Relaxed structures from a DFT study of Sc on Si's site in Si2ON2 (Cmc21)

They can include metastable forms and reference structures, such as a clean host or a free molecule. Learned potentials proposed many of the starting structures, and made any amorphous part.

A periodic cell (N32O16ScSi31, charge +1, net moment 2 μB), relaxed in HSE06:
80
Lattice="8.8846 -5.5009 0 -8.8846 -5.5009 0 0 -5.5009 -9.712" pbc="T T T"
Si -2.979 -12.876 -9.7
Si -1.568 -10.189 -9.684
O 4.523 -12.455 -9.65
Si 7.068 -10.089 -9.647
O -4.554 -12.436 -9.535
O 0.014 -9.903 -9.438
O -0.392 -14.994 -9.249
N 1.971 -11.736 -8.971
N 2.524 -8.996 -8.977
N 1.88 -6.298 -8.952
N -1.997 -11.688 -8.934
N 6.921 -11.655 -8.939
N -6.097 -8.883 -8.911
N -2.482 -8.923 -8.937
N 6.025 -8.917 -8.945
Si 1.573 -11.891 -7.301
Si -1.561 -11.844 -7.275
Si -5.888 -9.088 -7.265
Si 2.839 -9.121 -7.277
Si -1.594 -6.29 -7.28
Si -2.808 -9.079 -7.249
Si 5.917 -9.054 -7.238
Si 1.565 -6.355 -7.226
O 0.004 -12.229 -7.083
O -0.009 -6.617 -7.054
O -4.352 -9.441 -6.897
O 4.377 -9.417 -6.888
N 1.896 -10.356 -6.56
N -6.875 -10.345 -6.564
N -2.517 -13.052 -6.509
N 2.532 -13.1 -6.538
N -1.855 -10.313 -6.516
N 6.893 -10.294 -6.53
N -2.47 -7.555 -6.514
N 2.481 -7.6 -6.532
Si 1.578 -10.214 -4.884
Si -5.995 -7.476 -4.886
Si 2.906 -7.441 -4.88
Si -1.567 -4.67 -4.87
Si 1.587 -4.714 -4.889
Si -1.533 -10.152 -4.836
Si -2.864 -7.412 -4.849
Si 6.047 -7.401 -4.831
O 0.02 -4.399 -4.674
O -4.443 -7.123 -4.592
O 4.463 -7.111 -4.585
O 0.039 -9.833 -4.55
N 1.889 -11.773 -4.194
N 2.563 -8.975 -4.16
N -1.921 -11.656 -4.072
N -6.389 -8.979 -4.125
N -2.468 -8.913 -4.087
N 6.465 -8.902 -4.089
N -1.965 -6.16 -4.087
N 1.953 -6.228 -4.114
Si 3.027 -9.06 -2.531
Si -7.295 -6.43 -2.537
Si 2.849 -3.661 -2.465
Si -2.902 -9.054 -2.432
Si 1.547 -6.401 -2.446
Si -1.584 -6.345 -2.419
Si 7.315 -6.259 -2.394
Si -2.742 -3.564 -2.421
O -4.469 -9.399 -2.206
O 4.555 -9.35 -2.183
O -0.018 -6.732 -2.206
O 0.04 -11.911 -2.114
N 2.186 -10.434 -1.889
N -6.462 -7.655 -1.697
N 2.451 -7.679 -1.665
N -2.55 -7.552 -1.652
N 6.534 -7.583 -1.652
N 1.939 -4.895 -1.687
N -1.893 -4.832 -1.652
N -2.039 -10.297 -1.63
Sc 1.331 -9.889 -0.07
Si 2.984 -7.413 -0.006
Si 1.572 -4.744 -0.008
Si 2.852 -2.015 -0.044
Si -2.813 -1.916 -0.006

A periodic cell (N32O16ScSi31, charge -5), relaxed in HSE06:
80
Lattice="8.8846 -5.5009 0 -8.8846 -5.5009 0 0 -5.5009 -9.712" pbc="T T T"
Sc 1.085 -15.656 -9.704
Si 2.892 -12.959 -9.697
Si 1.601 -10.183 -9.709
O -4.46 -12.584 -9.593
O 4.468 -12.569 -9.586
O 0.009 -9.888 -9.483
N -2.552 -14.425 -8.963
N -1.98 -11.665 -8.971
N 1.969 -11.682 -8.957
N 6.942 -11.631 -8.989
N 2.552 -8.976 -8.981
N -2.471 -8.89 -8.977
N 2.516 -14.36 -8.877
N 1.928 -6.329 -8.905
O 0.074 -5.087 -7.883
Si -1.271 -6.132 -7.383
Si -1.585 -11.791 -7.296
Si 1.594 -11.819 -7.282
Si -5.979 -9.072 -7.269
Si 6.001 -9.068 -7.297
Si -2.816 -8.961 -7.29
Si 2.847 -9.008 -7.283
Si 1.366 -6.228 -7.321
O -0.002 -12.121 -7.104
O -4.381 -9.328 -7.034
O 4.422 -9.347 -7.019
O -0.002 -7.03 -6.734
N -1.918 -10.265 -6.559
N -2.485 -7.453 -6.584
N 2.487 -13.058 -6.506
N -2.49 -13.04 -6.54
N 1.943 -10.295 -6.548
N 6.84 -10.307 -6.481
N 2.496 -7.523 -6.537
N -6.751 -10.363 -6.443
Si -1.56 -10.135 -4.864
Si 1.579 -10.149 -4.854
Si -2.892 -7.379 -4.937
Si 2.906 -7.411 -4.901
Si -1.59 -4.667 -4.865
Si 1.617 -4.694 -4.856
Si -6.075 -7.385 -4.833
Si 6.078 -7.369 -4.844
O 0.008 -9.74 -4.656
O 0.012 -4.479 -4.696
O -4.476 -7.087 -4.631
O 4.487 -7.078 -4.626
N 1.861 -11.669 -4.157
N -2.53 -8.893 -4.152
N -1.878 -11.639 -4.14
N -6.441 -8.906 -4.095
N 2.553 -8.916 -4.137
N 6.429 -8.896 -4.101
N -2.006 -6.156 -4.087
N 2.007 -6.186 -4.067
O -0.003 -2.068 -2.895
Si -2.929 -9.109 -2.475
Si -7.703 -6.392 -2.457
Si 2.856 -9.157 -2.44
Si 1.594 -6.357 -2.422
Si 7.695 -6.399 -2.437
Si -1.596 -6.335 -2.44
Si -2.816 -3.512 -2.423
Si 2.761 -3.507 -2.421
O 4.483 -9.306 -2.211
O -4.532 -9.235 -2.241
O -0.006 -6.629 -2.237
N 1.94 -10.391 -1.856
N -2.188 -10.411 -1.761
N -6.55 -7.559 -1.66
N -2.473 -7.595 -1.687
N 2.454 -7.619 -1.655
N 6.518 -7.559 -1.671
N -1.959 -4.828 -1.674
N 1.954 -4.846 -1.669
Si -1.502 -10.12 -0.175
Si -2.892 -7.441 -0.021
Si -1.583 -4.652 -0.009
Si 2.82 -1.912 -0.029
Si -2.816 -1.848 -0.04

A periodic cell (N32O16ScSi31, charge -4, net moment 1 μB), relaxed in HSE06:
80
Lattice="8.8846 -5.5009 0 -8.8846 -5.5009 0 0 -5.5009 -9.712" pbc="T T T"
Si 2.908 -12.932 -9.694
Si 1.58 -10.186 -9.709
Si 2.841 -7.418 -9.704
Sc 1.085 -15.531 -9.6
O -4.443 -12.601 -9.571
O 4.467 -12.471 -9.61
O -0.013 -9.875 -9.503
N -1.967 -11.696 -8.989
N 1.951 -11.681 -8.958
N 6.961 -11.665 -9
N 2.547 -8.989 -8.988
N 6.293 -8.989 -8.99
N -2.521 -8.919 -8.997
N 2.673 -14.351 -8.88
N 1.909 -6.334 -8.927
O 0.057 -5.086 -7.854
Si -1.269 -6.165 -7.391
Si -1.576 -11.837 -7.32
Si 1.586 -11.845 -7.29
Si -5.929 -9.083 -7.266
Si 5.976 -9.119 -7.326
Si -2.81 -8.99 -7.296
Si 2.835 -9.029 -7.288
Si 1.361 -6.245 -7.338
O -0.001 -12.16 -7.066
O 4.401 -9.381 -7.003
O -4.352 -9.357 -6.943
O 0.005 -7.042 -6.719
N -2.51 -13.077 -6.573
N -1.898 -10.301 -6.587
N -2.461 -7.483 -6.605
N 2.485 -7.538 -6.557
N 2.504 -13.068 -6.51
N -6.749 -10.367 -6.462
N 1.924 -10.316 -6.549
N 6.82 -10.342 -6.49
Si -2.849 -7.396 -4.962
Si -1.571 -10.168 -4.904
Si 1.582 -10.171 -4.867
Si -6.013 -7.423 -4.861
Si 2.856 -7.413 -4.92
Si 6.007 -7.433 -4.905
Si -1.588 -4.682 -4.889
Si 1.606 -4.69 -4.882
O 0.006 -4.396 -4.682
O 0 -9.878 -4.618
O -4.431 -7.12 -4.632
O 4.442 -7.115 -4.636
N -1.969 -11.683 -4.175
N -2.495 -8.912 -4.173
N 1.95 -11.693 -4.146
N -6.436 -8.913 -4.092
N 2.499 -8.911 -4.141
N 6.412 -8.92 -4.11
N -1.97 -6.174 -4.104
N 1.972 -6.18 -4.083
Si -2.899 -9.086 -2.503
Si -7.339 -6.305 -2.457
Si 7.282 -6.328 -2.484
O -0.033 -12.22 -2.363
Si 2.822 -9.102 -2.448
Si -1.592 -6.342 -2.448
Si 1.583 -6.343 -2.428
Si -2.884 -3.57 -2.446
Si 2.821 -3.552 -2.433
O -4.484 -9.347 -2.267
O 4.427 -9.386 -2.24
O -0.008 -6.612 -2.227
N -2.084 -10.367 -1.784
N 1.873 -10.309 -1.833
N -6.438 -7.57 -1.682
N -2.5 -7.593 -1.711
N 2.487 -7.58 -1.67
N 6.404 -7.588 -1.699
N -1.975 -4.832 -1.688
N 1.939 -4.827 -1.675
Si -1.373 -10.109 -0.133
Si -2.877 -7.485 -0.022
Si -1.603 -4.674 -0.015
Si -2.844 -1.853 -0.012

A periodic cell (N32O16ScSi31, net moment 1 μB), relaxed in DD-RSH-CAM:
80
Lattice="8.8846 -5.5009 0 -8.8846 -5.5009 0 0 -5.5009 -9.712" pbc="T T T"
Sc 1.407 -15.547 -9.668
Si -2.97 -12.902 -9.707
Si 2.988 -12.919 -9.709
O 4.542 -12.521 -9.672
Si -1.558 -10.203 -9.685
Si 1.602 -10.237 -9.707
Si 7.095 -10.102 -9.662
Si 2.806 -7.474 -9.702
Si -2.791 -7.418 -9.71
O -4.53 -12.535 -9.599
O 0.025 -9.968 -9.477
O -0.355 -15.027 -9.399
N 2.014 -11.72 -8.958
N 2.537 -9.01 -8.963
N -2.014 -11.688 -8.931
N 6.922 -11.653 -8.92
N -6.106 -8.853 -8.888
N -2.439 -8.92 -8.929
N 6.092 -8.922 -8.93
N 1.863 -6.348 -8.922
Si 1.594 -11.883 -7.302
Si -1.554 -11.841 -7.283
Si -5.888 -9.082 -7.259
Si -2.797 -9.069 -7.25
Si 2.845 -9.108 -7.277
Si 1.573 -6.359 -7.283
Si -1.566 -6.284 -7.263
Si 5.933 -9.053 -7.239
O 0.016 -12.163 -7.118
O -0.006 -6.528 -6.98
O -4.34 -9.374 -6.918
O 4.391 -9.348 -6.906
N -6.843 -10.352 -6.551
N -2.472 -13.064 -6.503
N 2.507 -13.105 -6.517
N 1.946 -10.369 -6.544
N -1.882 -10.325 -6.513
N 6.872 -10.302 -6.512
N -2.431 -7.563 -6.503
N 2.439 -7.619 -6.514
Si 1.593 -10.22 -4.883
Si -5.994 -7.484 -4.878
Si 2.892 -7.449 -4.887
Si -1.558 -4.682 -4.865
Si 1.599 -4.721 -4.895
Si -1.534 -10.173 -4.843
Si -2.85 -7.427 -4.849
Si 6.048 -7.42 -4.838
O 0.026 -4.457 -4.691
O 0.04 -9.908 -4.598
O -4.43 -7.191 -4.626
O 4.464 -7.182 -4.633
N 1.947 -11.753 -4.169
N -1.954 -11.66 -4.071
N -6.422 -8.965 -4.105
N 2.525 -8.962 -4.138
N -2.429 -8.916 -4.081
N 6.497 -8.904 -4.078
N -1.985 -6.16 -4.075
N 1.998 -6.211 -4.101
Si 3.014 -9.029 -2.518
Si -7.29 -6.416 -2.523
Si -2.892 -9.055 -2.434
Si 1.579 -6.369 -2.441
Si -1.569 -6.342 -2.417
Si 7.312 -6.263 -2.402
Si -2.744 -3.561 -2.418
Si 2.846 -3.62 -2.447
O -4.465 -9.319 -2.258
O 0.035 -11.856 -2.187
O 4.551 -9.295 -2.227
O 0.006 -6.647 -2.245
N 2.193 -10.415 -1.867
N -6.482 -7.638 -1.677
N 2.464 -7.646 -1.662
N 1.98 -4.881 -1.669
N -2.092 -10.33 -1.631
N -2.49 -7.572 -1.647
N 6.571 -7.598 -1.64
N -1.925 -4.842 -1.643

A periodic cell (N32O16ScSi31, charge -1), relaxed in DD-RSH-CAM:
80
Lattice="8.8846 -5.5009 0 -8.8846 -5.5009 0 0 -5.5009 -9.712" pbc="T T T"
Si -2.972 -12.907 -9.709
Si -1.575 -10.197 -9.695
Si 1.592 -10.225 -9.708
Si 7.12 -10.114 -9.663
O -4.527 -12.544 -9.574
O 4.524 -12.494 -9.635
O 0.007 -9.957 -9.487
O -0.337 -15.065 -9.334
N 1.998 -11.706 -8.952
N 2.523 -8.999 -8.96
N -2.015 -11.688 -8.937
N 6.916 -11.665 -8.922
N -2.461 -8.922 -8.931
N 6.102 -8.931 -8.942
N -6.113 -8.835 -8.879
N 1.863 -6.341 -8.918
Si 1.591 -11.868 -7.293
Si -1.561 -11.838 -7.287
Si -5.908 -9.069 -7.256
Si -2.813 -9.067 -7.25
Si 2.831 -9.094 -7.274
Si -1.568 -6.285 -7.265
Si 1.572 -6.344 -7.287
Si 5.93 -9.054 -7.25
O 0.009 -12.149 -7.114
O -0.01 -6.525 -6.972
O -4.355 -9.363 -6.909
O 4.385 -9.34 -6.924
N -2.473 -13.067 -6.511
N 2.496 -13.095 -6.507
N 1.94 -10.357 -6.537
N -6.85 -10.343 -6.538
N -1.9 -10.325 -6.516
N 6.861 -10.304 -6.513
N -2.433 -7.564 -6.503
N 2.434 -7.604 -6.513
Si 1.601 -10.212 -4.86
Si -6.01 -7.473 -4.862
Si 2.886 -7.452 -4.879
Si -1.569 -4.677 -4.864
Si 1.595 -4.718 -4.883
Si -1.537 -10.178 -4.843
Si -2.856 -7.43 -4.847
Si 6.037 -7.417 -4.845
O 4.46 -7.154 -4.657
O 0.014 -4.451 -4.692
O 0.032 -9.912 -4.614
O -4.433 -7.198 -4.631
N 1.95 -11.745 -4.159
N -1.969 -11.66 -4.076
N -6.421 -8.966 -4.102
N 2.531 -8.951 -4.146
N -2.43 -8.918 -4.083
N 6.478 -8.902 -4.084
N -1.994 -6.159 -4.077
N 1.988 -6.209 -4.096
Si 2.924 -9.1 -2.483
Si -7.282 -6.344 -2.485
Si -2.887 -9.069 -2.433
Si 1.581 -6.37 -2.431
Si -1.581 -6.335 -2.417
Si 7.324 -6.297 -2.408
Si -2.803 -3.558 -2.424
Si 2.841 -3.606 -2.437
O -4.46 -9.342 -2.257
O 4.508 -9.281 -2.25
O 0.014 -12.032 -2.225
O -0.005 -6.624 -2.242
N 2.07 -10.377 -1.879
N -6.474 -7.637 -1.681
N -2.494 -7.578 -1.65
N 2.462 -7.63 -1.656
N 1.976 -4.876 -1.665
N -2.052 -10.336 -1.64
N 6.513 -7.594 -1.644
N -1.957 -4.836 -1.648
Sc 1.438 -10.043 -0.022
Si 2.97 -7.409 0
Si 2.799 -1.959 -0.006
Si -2.818 -1.914 0

A periodic cell (N32O16ScSi31, charge -2, net moment 1 μB), relaxed in DD-RSH-CAM:
80
Lattice="8.8846 -5.5009 0 -8.8846 -5.5009 0 0 -5.5009 -9.712" pbc="T T T"
Sc 1.222 -15.506 -9.696
O -4.497 -12.615 -9.568
O 4.501 -12.52 -9.637
Si 7.408 -10.123 -9.617
O -0.013 -9.95 -9.518
N -2.626 -14.446 -8.976
N -2.01 -11.698 -8.957
N 1.989 -11.684 -8.967
N 6.936 -11.703 -8.951
N 2.488 -8.974 -8.976
N -2.488 -8.938 -8.957
N 2.678 -14.329 -8.9
N 1.881 -6.303 -8.93
O -0.293 -15.368 -8.499
Si -1.567 -11.843 -7.304
Si 1.595 -11.848 -7.305
Si -5.947 -9.065 -7.285
Si -2.83 -9.064 -7.274
Si 2.846 -9.073 -7.302
Si 5.987 -9.079 -7.298
Si -1.531 -6.283 -7.301
Si 1.557 -6.332 -7.303
O 0.011 -12.106 -7.123
O -4.383 -9.341 -6.96
O 4.414 -9.308 -7.037
O 0.003 -6.608 -6.923
N -2.446 -13.092 -6.525
N 2.481 -13.086 -6.518
N 6.806 -10.356 -6.492
N -6.846 -10.345 -6.533
N -1.936 -10.339 -6.534
N 1.971 -10.344 -6.545
N -2.422 -7.576 -6.524
N 2.447 -7.594 -6.526
Si -1.555 -10.193 -4.862
Si 1.6 -10.202 -4.872
Si -6.016 -7.463 -4.874
Si -2.853 -7.45 -4.872
Si 2.88 -7.446 -4.89
Si 6.038 -7.438 -4.866
Si -1.591 -4.702 -4.873
Si 1.582 -4.71 -4.894
O 0.021 -9.926 -4.66
O -4.434 -7.209 -4.66
O 4.46 -7.166 -4.683
O -0.003 -4.46 -4.704
N 1.963 -11.725 -4.162
N -1.974 -11.681 -4.101
N -6.443 -8.95 -4.108
N -2.443 -8.938 -4.095
N 2.509 -8.937 -4.145
N 6.451 -8.926 -4.093
N -1.996 -6.184 -4.084
N 1.99 -6.196 -4.102
Si 2.877 -9.104 -2.469
Si -7.305 -6.323 -2.485
Si -2.878 -9.11 -2.427
Si 1.578 -6.351 -2.441
Si -1.592 -6.348 -2.429
Si 7.305 -6.305 -2.42
Si -2.839 -3.571 -2.435
Si 2.837 -3.58 -2.445
O -0.004 -12.097 -2.284
O -4.47 -9.326 -2.275
O 4.47 -9.298 -2.258
O -0.008 -6.601 -2.25
N 1.993 -10.353 -1.863
N -6.465 -7.607 -1.688
N -2.485 -7.597 -1.671
N 2.449 -7.609 -1.666
N 6.485 -7.612 -1.666
N -1.988 -4.852 -1.664
N 1.965 -4.853 -1.679
N -2.07 -10.373 -1.647
Si -2.935 -7.452 -0.013
Si 2.944 -7.412 -0.007
Si -1.598 -4.702 -0.001
Si 1.575 -4.703 -0.011
Si -2.829 -1.91 -0.017
Si 2.803 -1.93 -0.011

A periodic cell (N32O16ScSi31, charge -3), relaxed in DD-RSH-CAM:
80
Lattice="8.8846 -5.5009 0 -8.8846 -5.5009 0 0 -5.5009 -9.712" pbc="T T T"
Si 2.911 -12.905 -9.689
Si 2.842 -7.413 -9.711
Sc 1.125 -15.573 -9.585
O -4.445 -12.64 -9.611
O 4.483 -12.554 -9.594
O 0 -9.909 -9.541
N -2.522 -14.418 -8.972
N -1.985 -11.659 -8.982
N 1.986 -11.645 -8.951
N 6.966 -11.64 -9.016
N 2.517 -8.953 -8.973
N -2.463 -8.889 -8.988
N 2.551 -14.295 -8.856
N 1.958 -6.302 -8.909
O 0.071 -5.082 -7.903
Si -1.251 -6.131 -7.393
Si -1.576 -11.788 -7.317
Si 1.597 -11.799 -7.287
Si 6.006 -9.069 -7.31
Si -5.958 -9.04 -7.256
Si -2.814 -8.955 -7.301
Si 2.854 -8.997 -7.285
Si 1.39 -6.228 -7.32
O 0.005 -12.064 -7.122
O 4.43 -9.301 -7.064
O -4.373 -9.269 -7.029
O 0.02 -6.985 -6.746
N -2.466 -13.046 -6.558
N -1.941 -10.276 -6.571
N -2.442 -7.46 -6.599
N 2.47 -13.04 -6.495
N -6.753 -10.337 -6.454
N 1.975 -10.292 -6.533
N 6.847 -10.307 -6.498
N 2.485 -7.519 -6.539
Si -2.848 -7.375 -4.962
Si -1.569 -10.143 -4.903
Si 1.588 -10.146 -4.866
Si -6.015 -7.401 -4.856
Si 2.87 -7.398 -4.908
Si 6.022 -7.413 -4.898
Si -1.575 -4.666 -4.887
Si 1.612 -4.673 -4.869
O 0.004 -9.899 -4.661
O 4.457 -7.15 -4.658
O -4.432 -7.144 -4.664
O 0.015 -4.432 -4.688
N -1.979 -11.649 -4.161
N -2.465 -8.88 -4.16
N 1.966 -11.66 -4.13
N -6.458 -8.881 -4.086
N 2.473 -8.881 -4.12
N 6.448 -8.893 -4.109
N 2.014 -6.15 -4.071
N -1.991 -6.144 -4.101
Si -2.903 -9.04 -2.504
Si -7.329 -6.264 -2.455
Si -1.579 -6.305 -2.455
Si 7.266 -6.287 -2.482
Si -2.872 -3.542 -2.454
Si 2.836 -9.065 -2.442
Si 1.596 -6.306 -2.426
Si 2.818 -3.515 -2.436
O -0.039 -12.046 -2.293
O 4.438 -9.298 -2.268
O -4.485 -9.228 -2.293
O 0.004 -6.544 -2.246
N -2.155 -10.351 -1.758
N 1.926 -10.29 -1.8
N -6.483 -7.552 -1.671
N -2.439 -7.577 -1.694
N 6.436 -7.57 -1.699
N -1.992 -4.812 -1.686
N 1.982 -4.806 -1.667
N 2.455 -7.562 -1.646
Si -1.49 -10.102 -0.12
Si -2.878 -7.435 -0.029
Si -1.587 -4.654 -0.024
Si 1.592 -4.663 0
Si -2.826 -1.86 -0.021

A periodic cell (N32O16ScSi31, charge -4, net moment 1 μB), relaxed in DD-RSH-CAM:
80
Lattice="8.8846 -5.5009 0 -8.8846 -5.5009 0 0 -5.5009 -9.712" pbc="T T T"
Si 2.907 -12.936 -9.695
Si 1.584 -10.195 -9.708
Si 2.83 -7.432 -9.702
Sc 1.092 -15.551 -9.603
O -4.453 -12.669 -9.608
O 4.476 -12.553 -9.636
O -0.012 -9.943 -9.536
N -2.57 -14.476 -8.979
N -2.003 -11.691 -8.976
N 6.93 -11.667 -8.98
N 2.508 -8.983 -8.97
N -2.484 -8.922 -8.979
N 2.629 -14.332 -8.865
N 1.991 -11.67 -8.948
N 1.945 -6.332 -8.905
O 0.059 -5.113 -7.868
Si -1.266 -6.16 -7.386
Si -1.579 -11.828 -7.318
Si 1.592 -11.835 -7.292
Si -5.95 -9.073 -7.264
Si 5.992 -9.11 -7.323
Si -2.819 -8.988 -7.289
Si 2.842 -9.023 -7.282
Si 1.359 -6.239 -7.333
O 0.001 -12.088 -7.105
O -4.37 -9.299 -6.98
O 4.414 -9.322 -7.037
O 0.006 -7.017 -6.719
N -2.471 -13.084 -6.558
N -1.941 -10.312 -6.571
N -2.442 -7.497 -6.587
N 2.468 -13.073 -6.497
N -6.759 -10.357 -6.452
N 1.965 -10.325 -6.537
N 6.829 -10.334 -6.483
N 2.464 -7.548 -6.541
Si -2.847 -7.408 -4.955
Si -1.575 -10.176 -4.901
Si 1.588 -10.178 -4.868
Si -6.017 -7.432 -4.861
Si 2.856 -7.424 -4.917
Si 6.015 -7.441 -4.901
Si -1.586 -4.69 -4.88
Si 1.605 -4.696 -4.871
O 0.001 -9.943 -4.66
O -4.433 -7.186 -4.667
O 4.446 -7.183 -4.67
O 0.006 -4.457 -4.697
N -2.003 -11.674 -4.16
N -2.463 -8.908 -4.157
N 1.987 -11.684 -4.138
N -6.466 -8.906 -4.081
N 2.467 -8.905 -4.128
N 6.445 -8.913 -4.098
N -2.006 -6.167 -4.093
N 2.01 -6.173 -4.072
Si -2.899 -9.073 -2.498
Si -7.331 -6.294 -2.461
Si 7.28 -6.314 -2.48
O -0.03 -12.14 -2.402
Si 2.827 -9.089 -2.448
Si -1.595 -6.332 -2.446
Si 1.587 -6.332 -2.428
Si -2.873 -3.559 -2.442
Si 2.817 -3.544 -2.431
O -4.486 -9.276 -2.304
O 4.434 -9.314 -2.276
O -0.008 -6.545 -2.268
N -2.13 -10.373 -1.772
N 1.923 -10.319 -1.824
N -6.478 -7.579 -1.672
N -2.473 -7.594 -1.701
N 2.46 -7.58 -1.662
N 6.447 -7.593 -1.687
N -2.005 -4.838 -1.676
N 1.973 -4.832 -1.664
Si -1.41 -10.128 -0.131
Si -2.882 -7.487 -0.022
Si -1.604 -4.687 -0.013
Si -2.832 -1.872 -0.008

A periodic cell (N32O16ScSi31, charge -5), relaxed in DD-RSH-CAM:
80
Lattice="8.8846 -5.5009 0 -8.8846 -5.5009 0 0 -5.5009 -9.712" pbc="T T T"
Sc 1.077 -15.677 -9.71
Si 2.889 -12.965 -9.695
Si 1.605 -10.19 -9.709
O -4.463 -12.643 -9.619
O 4.47 -12.639 -9.605
O 0.009 -9.949 -9.52
N -2.007 -11.66 -8.959
N 6.914 -11.629 -8.972
N 2.522 -8.973 -8.966
N -2.442 -8.891 -8.962
N -2.542 -14.414 -8.948
N 2.48 -14.347 -8.868
N 2 -11.674 -8.949
N 1.963 -6.327 -8.885
O 0.078 -5.119 -7.898
Si -1.264 -6.128 -7.382
Si -1.588 -11.782 -7.292
Si 1.598 -11.809 -7.283
Si -5.995 -9.064 -7.271
Si 6.009 -9.059 -7.29
Si -2.827 -8.959 -7.285
Si 2.852 -9.002 -7.277
Si 1.363 -6.227 -7.32
O 0 -12.049 -7.134
O -4.397 -9.281 -7.07
O 4.429 -9.298 -7.041
O -0.001 -7.009 -6.737
N -2.472 -7.467 -6.57
N 2.454 -13.063 -6.498
N -2.455 -13.045 -6.526
N -1.959 -10.275 -6.544
N 1.98 -10.302 -6.537
N 6.846 -10.304 -6.479
N 2.481 -7.529 -6.524
N -6.759 -10.357 -6.441
Si 1.589 -10.16 -4.855
Si -1.567 -10.147 -4.861
Si -2.886 -7.391 -4.933
Si 2.904 -7.417 -4.898
Si -1.586 -4.674 -4.863
Si 1.613 -4.698 -4.855
Si -6.071 -7.397 -4.836
Si 6.08 -7.38 -4.839
O 0.01 -9.818 -4.691
O -4.473 -7.15 -4.664
O 4.488 -7.138 -4.655
O 0.012 -4.521 -4.698
N 1.91 -11.662 -4.145
N -1.916 -11.632 -4.122
N -6.466 -8.904 -4.087
N -2.493 -8.886 -4.136
N 2.517 -8.905 -4.128
N 6.456 -8.896 -4.091
N -2.029 -6.151 -4.08
N 2.033 -6.177 -4.061
O 0.005 -1.98 -2.93
Si -2.927 -9.094 -2.472
Si -7.67 -6.383 -2.459
Si 2.855 -9.142 -2.445
Si 7.682 -6.389 -2.425
Si -1.597 -6.325 -2.439
Si 1.597 -6.346 -2.423
Si -2.819 -3.507 -2.422
Si 2.768 -3.502 -2.422
O -4.527 -9.18 -2.281
O -0.004 -6.566 -2.267
O 4.479 -9.253 -2.248
N 1.968 -10.391 -1.857
N -2.225 -10.405 -1.744
N -2.45 -7.592 -1.676
N 6.538 -7.571 -1.655
N -1.988 -4.831 -1.664
N 1.985 -4.847 -1.661
N -6.565 -7.573 -1.646
N 2.433 -7.616 -1.649
Si -1.533 -10.125 -0.169
Si -2.894 -7.445 -0.017
Si -1.586 -4.661 -0.006
Si -2.812 -1.862 -0.031
Si 2.818 -1.923 -0.02

A periodic cell (N32O16ScSi31, net moment 1 μB), relaxed in DD-RSH-CAM:
80
Lattice="8.8846 -5.5009 0 -8.8846 -5.5009 0 0 -5.5009 -9.712" pbc="T T T"
Si -2.961 -12.897 -9.704
Si 2.972 -12.91 -9.705
O 4.515 -12.501 -9.666
Si -1.581 -10.196 -9.694
Si 1.575 -10.233 -9.711
Si 7.081 -10.131 -9.655
O -4.53 -12.51 -9.548
O 0.003 -9.952 -9.484
O -0.364 -15.146 -9.258
N 2.482 -8.968 -8.957
N -2.012 -11.686 -8.933
N 2.004 -11.703 -8.947
N 6.87 -11.673 -8.924
N -2.47 -8.927 -8.93
N 6.09 -8.923 -8.945
N -6.118 -8.843 -8.869
N 1.934 -6.264 -8.932
Si 1.587 -11.863 -7.288
Si -1.558 -11.836 -7.281
Si 2.829 -9.091 -7.268
Si -1.588 -6.288 -7.283
Si -5.903 -9.056 -7.244
Si -2.809 -9.069 -7.247
Si 5.933 -9.051 -7.247
Si 1.575 -6.324 -7.219
O 0.01 -12.153 -7.115
O 0 -6.552 -7.105
O -4.355 -9.358 -6.905
O 4.381 -9.339 -6.939
N -2.472 -13.066 -6.511
N 2.496 -13.09 -6.505
N -6.839 -10.342 -6.524
N -1.897 -10.325 -6.511
N 1.931 -10.346 -6.539
N 6.869 -10.308 -6.519
N -2.419 -7.568 -6.497
N 2.452 -7.587 -6.513
Si 1.595 -10.209 -4.861
Si -6.006 -7.469 -4.862
Si 2.909 -7.451 -4.867
Si -1.568 -4.682 -4.866
Si 1.601 -4.719 -4.861
Si -1.535 -10.173 -4.838
Si -2.856 -7.431 -4.845
Si 6.053 -7.414 -4.842
O 0.021 -4.472 -4.703
O 0.034 -9.895 -4.603
O -4.434 -7.192 -4.63
O 4.474 -7.149 -4.646
N 1.935 -11.751 -4.168
N 2.543 -8.954 -4.154
N -1.95 -11.66 -4.072
N -6.415 -8.967 -4.099
N -2.437 -8.919 -4.078
N 6.492 -8.902 -4.088
N -1.993 -6.16 -4.079
N 1.994 -6.218 -4.085
Si 2.95 -9.114 -2.5
Si -7.283 -6.35 -2.498
Si -2.89 -9.066 -2.43
Si 1.565 -6.393 -2.424
Si -1.59 -6.333 -2.418
Si 7.331 -6.291 -2.403
Si -2.784 -3.555 -2.43
Si 2.842 -3.631 -2.443
O 4.526 -9.262 -2.253
O 0.024 -12.009 -2.187
O -4.464 -9.341 -2.234
O -0.016 -6.641 -2.234
N 2.115 -10.404 -1.892
N -6.485 -7.653 -1.682
N 1.978 -4.896 -1.661
N -2.047 -10.327 -1.636
N 2.409 -7.682 -1.628
N -2.509 -7.571 -1.646
N 6.528 -7.594 -1.646
N -1.953 -4.836 -1.648
Sc 1.385 -9.853 -0.14
Si 2.853 -2.007 -0.054
Si -2.829 -1.931 -0.011
